Relaxed structures: MoVSe4

In MoVSe4, every V atom was replaced by Ti or Pt. Each began in the structure of MoVSe4, and the atoms and the lattice relaxed within its symmetry.

MoPtSe4 (P-6m2), relaxed in r2SCAN+rVV10 (our DFT code):
{"group": "P-6m2", "cell": {"a": 3.405, "c": 12.702}, "sites": [["Mo", "1d", "1/3", "2/3", 0.5], ["Pt", "1a", 0, 0, 0], ["Se", "2g", 0, 0, 0.372], ["Se", "2h", "1/3", "2/3", 0.1253]]}

MoPtSe4 (P-6m2), relaxed in LDA (GPAW):
{"group": "P-6m2", "cell": {"a": 3.321, "c": 12.309}, "sites": [["Mo", "1d", "1/3", "2/3", 0.5], ["Pt", "1a", 0, 0, 0], ["Se", "2g", 0, 0, 0.3675], ["Se", "2h", "1/3", "2/3", 0.1328]]}
